Relaxed structures: Ta5Si3

In Ta5Si3, one Si atom in 12 (10-fold site) was replaced by Ga, Ge or Sb. All runs used one cell of 32 atoms, in which the atoms and the lattice relaxed.

Ta5Si3 (Fmmm), relaxed in PBEsol:
{"group": "Fmmm", "cell": {"a": 9.192, "b": 9.201, "c": 11.815}, "sites": [["Si", "8f", 0.25, 0.25, 0.25], ["Si", "8g", 0.1304, 0, 0], ["Si", "8h", 0, 0.1301, 0.5], ["Ta", "8e", 0.25, 0.25, 0], ["Ta", "16m", 0, 0.1644, 0.1501], ["Ta", "16n", 0.1649, 0, 0.3496]]}

Ga substituting for Si (10-fold site) in Ta5Si3 (Fmmm), 1 in 12, relaxed in PBEsol:
{"group": "C222", "cell": {"a": 9.211, "b": 11.816, "c": 9.219}, "sites": [["Ga", "2b", 0, 0.5, 0], ["Si", "2a", 0, 0, 0], ["Si", "2c", 0, 0.5, 0.5], ["Si", "2d", 0, 0, 0.5], ["Si", "4k", 0.25, 0.25, 0.12], ["Si", "4k", 0.25, 0.25, 0.3804], ["Si", "8l", 0.1197, 0.2507, 0.75], ["Ta", "4g", 0, 0.2499, 0], ["Ta", "4h", 0, 0.2499, 0.5], ["Ta", "8l", 0.0851, 0.0998, 0.2504], ["Ta", "8l", 0.0861, 0.3998, 0.2532], ["Ta", "8l", 0.2466, 0.1004, 0.9142], ["Ta", "8l", 0.2496, 0.0999, 0.5852]]}

Ge substituting for Si (10-fold site) in Ta5Si3 (Fmmm), 1 in 12, relaxed in PBEsol:
{"group": "C222", "cell": {"a": 9.203, "b": 11.823, "c": 9.212}, "sites": [["Ge", "2b", 0, 0.5, 0], ["Si", "2a", 0, 0, 0], ["Si", "2c", 0, 0.5, 0.5], ["Si", "2d", 0, 0, 0.5], ["Si", "4k", 0.25, 0.25, 0.1201], ["Si", "4k", 0.25, 0.25, 0.3805], ["Si", "8l", 0.1194, 0.2504, 0.7499], ["Ta", "4g", 0, 0.2493, 0], ["Ta", "4h", 0, 0.2499, 0.5], ["Ta", "8l", 0.0851, 0.0995, 0.2502], ["Ta", "8l", 0.0856, 0.3999, 0.2526], ["Ta", "8l", 0.2473, 0.1004, 0.9138], ["Ta", "8l", 0.2497, 0.0998, 0.5857]]}

Sb substituting for Si (10-fold site) in Ta5Si3 (Fmmm), 1 in 12, relaxed in PBEsol:
{"group": "C222", "cell": {"a": 9.25, "b": 11.848, "c": 9.258}, "sites": [["Sb", "2b", 0, 0.5, 0], ["Si", "2a", 0, 0, 0], ["Si", "2c", 0, 0.5, 0.5], ["Si", "2d", 0, 0, 0.5], ["Si", "4k", 0.25, 0.25, 0.1212], ["Si", "4k", 0.25, 0.25, 0.3825], ["Si", "8l", 0.119, 0.2514, 0.749], ["Ta", "4g", 0, 0.2474, 0], ["Ta", "4h", 0, 0.2493, 0.5], ["Ta", "8l", 0.0851, 0.0995, 0.2513], ["Ta", "8l", 0.0868, 0.3979, 0.2592], ["Ta", "8l", 0.2407, 0.1024, 0.9125], ["Ta", "8l", 0.2486, 0.0997, 0.5861]]}
